ZrTiAgIn (P4mm)

This crystal was modelled from ZrTiCuIn (P4mm) by replacing Cu by Ag.

Structure relaxed by PBEsol in our DFT code. Relaxed separately: the machine-learned potential MACE-MPA-0.

Computing times, on virtual CPUs of a shared Intel Xeon server
Method | k-points | One run
PBEsol (our DFT code) | 13×13×5 | 50 s on 1 CPU
rSCAN (GPAW) | 13×13×5 | not given
mBEEF (VASP) | 13×13×5 | not given
HSE06 (our DFT code) | 11×11×4 | 2 min on 4 CPUs
HSEsol (our DFT code) | 11×11×4 | 92 s on 4 CPUs
MACE-MPA-0 | n/a | under 1 s on 1 CPU
One run is the wall time to compute the 4-atom cell from scratch, at fixed geometry with those k-points, plus any analysis of its bands, orbitals and charges, which differs between methods.

PBEsol: This metal's shear constants change too much with the k-mesh or smearing to give. The plasma energy is the unscreened one, from the bands' slopes on the Fermi surface, which was sampled on a fine grid of its own, and not on the k-mesh. It is not the plasmon's energy, which is shifted by transitions between bands. Among metals that have been measured, Drude fits to optical data mostly come within 10% of such values for simple and noble metals. They are up to about 40% lower for transition metals and their compounds, and lower still for strongly correlated ones. The mean over directions is a root mean square. The resistivity is only the part that phonons cause in a perfect, ordered crystal, by the Boltzmann equation with harmonic phonons and no thermal expansion. In tests, half of 74 compounds measured 1.1 to 2 times r2SCAN's value, or 1.2 to 2.1 times PBEsol's, in part from their defects. A quarter measured more, carbides often several times as much, and a few about a third less than was computed. The mean over directions is the inverse of the mean conductivity, and is near a polycrystal's value.

data_ZrTiAgIn
_symmetry_space_group_name_H-M 'P4mm'
_symmetry_Int_Tables_number 99
_cell_length_a 3.042
_cell_length_b 3.042
_cell_length_c 8.121
_cell_angle_alpha 90
_cell_angle_beta 90
_cell_angle_gamma 90
loop_
_atom_site_label
_atom_site_fract_x
_atom_site_fract_y
_atom_site_fract_z
Ti1 0 0 0.4615
Ag1 0.5 0.5 0.2383
Zr1 0 0 0.983
In1 0.5 0.5 0.7094

At 0 K, PBEsol finds no imaginary vibration in a supercell of 128 atoms.

Method | Formation energy (eV/atom) | Volume per atom (Å³) | Resistivity from phonons at 300 K (mean over directions), in μΩ cm | Drude plasma energy (mean over directions), in eV
PBEsol | −0.155 | 18.79 | 29.3 | 3.96
MACE-MPA-0 | −0.104 | 19.66 | n/a | n/a

It has no band gap in PBEsol, and the states at the Fermi level are mainly Ti d and Zr d. It has none in HSE06 or HSEsol either.